Li2SrPbBi2 (P-3m1)

Li2SrPbBi2 was modelled from Li2SrPbSb2 (P-3m1) by replacing Sb by Bi.

How was it computed?
HSE06: hybrid DFT (VASP), gave the structure
r2SCAN: meta-GGA DFT (VASP), relaxed for itself
SevenNet-l3i5: machine-learned potential, relaxed for itself

Computing times, on virtual CPUs of a shared Intel Xeon server
Method | k-points | One run
HSE06 (VASP) | 3×3×2 | 6.8 min on 1 CPU
r2SCAN (VASP) | 6×6×3 | 2.2 min on 1 CPU
r2SCAN+D3(BJ) (VASP) | 6×6×3 | 1.7 min on 1 CPU
TASK (VASP) | 6×6×3 | 1.7 min on 1 CPU
B1WC (VASP) | 3×3×2 | 1.9 min on 2 CPUs
HSE06+BSE (VASP) | 7×7×4 | 33 min on 16 CPUs
SevenNet-l3i5 | n/a | under 1 s on 1 CPU
One run is the wall time to compute the 6-atom cell from scratch, at fixed geometry with those k-points, plus any analysis of its bands, orbitals and charges, which differs between methods. Semilocal runs correct the energies, forces and stresses of HSE06 (VASP) for a coarse k-mesh, and a single run's time leaves them out. The time of a method with +BSE in its name includes its semilocal bands and screening, but not the run whose gap it borrows.

Spin-orbit coupling is left out of the properties listed below, though the crystal holds Bi and Pb. Optical values are for the mean permittivity over polarisations, from direct transitions, broadened by 0.1 eV or more, and lack excitons, local fields and phonons. They have a k-mesh of their own (10×10×6), which can leave them a few per cent off. For HSE06 they come from its own bands, often on a coarser mesh. The onset of absorption is not the band gap. In tests on known crystals, it was typically 23% too low in PBEsol and 8% too low in r2SCAN, but 9% too high with the hybrid HSE06. The HSE06 k-mesh is coarse, which can put its gap about 0.1 eV off.

Where are the atoms?
data_Li2SrPbBi2
_symmetry_space_group_name_H-M 'P-3m1'
_symmetry_Int_Tables_number 164
_cell_length_a 4.945
_cell_length_b 4.945
_cell_length_c 7.924
_cell_angle_alpha 90
_cell_angle_beta 90
_cell_angle_gamma 120
loop_
_atom_site_label
_atom_site_fract_x
_atom_site_fract_y
_atom_site_fract_z
Li1 0.3333 0.6667 0.3453
Sr1 0 0 0
Bi1 0.6667 0.3333 0.2537
Pb1 0 0 0.5

What does the calculation predict?
Property | Method and value
Band gap (eV) | HSE06 gives 0.34, r2SCAN gives 0.33
Formation energy (eV/atom) | HSE06 gives −0.635, r2SCAN gives −0.672, SevenNet-l3i5 gives −0.516
Volume per atom (Å³) | HSE06 gives 27.97, r2SCAN gives 28.09, SevenNet-l3i5 gives 28.45
Onset of strong absorption (10 per μm), in eV | HSE06 gives 1.00, r2SCAN gives 0.92

In HSE06 the conduction edge is mainly Pb p and Bi s. TASK in the program VASP disagrees on the band gap, giving 0.79 eV. All-electron PBEsol in the program Elk disagrees on the band gap, giving 0.00 eV.

What is known of its stability?
At 0 K, PBEsol in the program VASP finds no imaginary vibration at the zone centre, though SevenNet-l3i5 finds a vibration that is very soft or unstable.